Mg2PtCu3 (R-3m)

Mg2PtCu3 was built from Mg2NiCu3 (R-3m) by replacing Ni by Pd, then replacing Pd by Pt.

How was it computed?
We optimised the atoms and lattice with plane-wave r2SCAN in VASP, keeping the symmetry. We then ran the hybrid HSE06 (VASP) on the result. For comparison we relaxed it with the machine-learned potential MACE-MPA-0.

Computing times, on virtual CPUs of a shared Intel Xeon server
Method | k-points | One run
r2SCAN (VASP) | 9×9×9 | not given
r2SCAN (GPAW) | 9×9×9 | 2.4 min on 8 CPUs
r2SCAN+rVV10 (VASP) | 9×9×9 | not given
HSE06 (VASP) | 8×8×8 | not given
MACE-MPA-0 | n/a | under 1 s on 1 CPU
One run is the wall time to compute the 6-atom cell from scratch, at fixed geometry with those k-points, plus any analysis of its bands, orbitals and charges, which differs between methods. HSE06 (VASP) takes its exact exchange from every second k-point along each axis.

HSE06 tends to make a metal's bands too wide and its moments too large, so a GGA is often nearer to measurement. The density of states is a broadened average over interpolated bands, and can be 20% or more from the value at the Fermi level itself.

Where are the atoms?
The crystal is trigonal, R-3m (No. 166, hexagonal axes), with a = 4.850 Å, c = 12.940 Å. Its sites are Mg 6c (0, 0, 0.3733); Pt 3a (0, 0, 0); Cu 9d (0, 1/2, 1/2).

What does the calculation predict?
Property | r2SCAN | HSE06 | MACE-MPA-0
Formation energy (eV/atom) | −0.384 | n/a | −0.367
Volume per atom (Å³) | 14.64 | n/a | 15.09
Bulk modulus (GPa) | n/a | n/a | 106
Density of states within 0.4 eV of E_F (states/eV per atom) | 0.28 | 0.20 | n/a

It has no band gap in r2SCAN. It has none in HSE06 either.

What is known of its stability?
At 0 K, MACE-MPA-0 finds no imaginary vibration in a supercell of 48 atoms.